Relaxed structures: TaNbAl6

Hydrostatic pressure was applied to TaNbAl6. The atoms and the lattice relaxed at each pressure.

TaNbAl6 (C2/m), at 2 GPa, relaxed in PBEsol (Quantum ESPRESSO):
{"group": "C2/m", "cell": {"a": 9.302, "b": 3.808, "c": 7.617, "beta": 114.17}, "sites": [["Al", "4i", 0.0003, 0.5, 0.2507], ["Al", "4i", 0.2497, 0, 0.3744], ["Al", "4i", 0.2497, 0.5, 0.1245], ["Nb", "2c", 0, 0, 0.5], ["Ta", "2a", 0, 0, 0]]}

TaNbAl6 (C2/m), at 2 GPa, relaxed in LDA (SIESTA):
{"group": "C2/m", "cell": {"a": 9.225, "b": 3.774, "c": 7.549, "beta": 114.15}, "sites": [["Al", "4i", 0.0003, 0.5, 0.2505], ["Al", "4i", 0.2496, 0, 0.3743], ["Al", "4i", 0.2496, 0.5, 0.1244], ["Nb", "2c", 0, 0, 0.5], ["Ta", "2a", 0, 0, 0]]}

TaNbAl6 (C2/m), at 4 GPa, relaxed in PBEsol (Quantum ESPRESSO):
{"group": "C2/m", "cell": {"a": 9.259, "b": 3.791, "c": 7.583, "beta": 114.17}, "sites": [["Al", "4i", 0.0003, 0.5, 0.2508], ["Al", "4i", 0.2497, 0, 0.3744], ["Al", "4i", 0.2497, 0.5, 0.1245], ["Nb", "2c", 0, 0, 0.5], ["Ta", "2a", 0, 0, 0]]}

TaNbAl6 (C2/m), at 4 GPa, relaxed in LDA (SIESTA):
{"group": "C2/m", "cell": {"a": 9.183, "b": 3.758, "c": 7.517, "beta": 114.16}, "sites": [["Al", "4i", 0.0003, 0.5, 0.2506], ["Al", "4i", 0.2496, 0, 0.3743], ["Al", "4i", 0.2497, 0.5, 0.1244], ["Nb", "2c", 0, 0, 0.5], ["Ta", "2a", 0, 0, 0]]}

TaNbAl6 (C2/m), at 8 GPa, relaxed in PBEsol (Quantum ESPRESSO):
{"group": "C2/m", "cell": {"a": 9.18, "b": 3.761, "c": 7.521, "beta": 114.18}, "sites": [["Al", "4i", 0.0003, 0.5, 0.2508], ["Al", "4i", 0.2497, 0, 0.3745], ["Al", "4i", 0.2497, 0.5, 0.1245], ["Nb", "2c", 0, 0, 0.5], ["Ta", "2a", 0, 0, 0]]}

TaNbAl6 (C2/m), at 8 GPa, relaxed in LDA (SIESTA):
{"group": "C2/m", "cell": {"a": 9.107, "b": 3.729, "c": 7.458, "beta": 114.17}, "sites": [["Al", "4i", 0.0003, 0.5, 0.2506], ["Al", "4i", 0.2496, 0, 0.3743], ["Al", "4i", 0.2497, 0.5, 0.1244], ["Nb", "2c", 0, 0, 0.5], ["Ta", "2a", 0, 0, 0]]}
